Crystal record: ZnPbTeO6 (P312)

ZnPbTeO6 was derived from MnPbTeO6 (P312) by replacing Mn by Zn.

We optimised the atoms and lattice with plane-wave r2SCAN in VASP, keeping the symmetry. For comparison we relaxed it with PBEsol (GPAW) and the machine-learned potential PET-OMat-S.

Computing times, on virtual CPUs of a shared Intel Xeon server
Method | k-points | One run
r2SCAN (VASP) | 8×8×6 | not given
r2SCAN (GPAW) | 8×8×6 | 3 min on 6 CPUs
PBEsol (GPAW) | 8×8×6 | 95 s on 4 CPUs
MS-B86bl (VASP) | 8×8×6 | not given
HSE06 (VASP) | 4×4×4 | not given
PET-OMat-S | n/a | under 1 s on 1 CPU
One run is the wall time to compute the 9-atom cell from scratch, at fixed geometry with those k-points, plus any analysis of its bands, orbitals and charges, which differs between methods.

The density of states is a broadened average over interpolated bands, and can be 20% or more from the value at the Fermi level itself.

The crystal is trigonal (P312). Its primitive cell in POSCAR format:
ZnPbTeO6
1.0
5.1951 0 0
-2.5976 4.4991 0
0 0 4.6106
O Zn Te Pb
6 1 1 1
Direct
0.9813 0.3443 0.7322
0.6557 0.637 0.7322
0.363 0.0187 0.7322
0.6557 0.0187 0.2678
0.363 0.3443 0.2678
0.9813 0.637 0.2678
0.3333 0.6667 0.5
0.6667 0.3333 0.5
0 0 0

At 0 K, PET-OMat-S finds no imaginary vibration in a supercell of 72 atoms.

Method | Formation energy (eV/atom) | Volume per atom (Å³) | Bulk modulus (GPa) | Density of states at E_F (states/eV per atom)
r2SCAN | −1.209 | 11.97 | n/a | 0.23
PBEsol | −1.109 | 11.94 | n/a | 0.30
PET-OMat-S | n/a | 12.60 | 112 | n/a

It has no band gap in r2SCAN, and the states at the Fermi level are mainly O p and Zn d.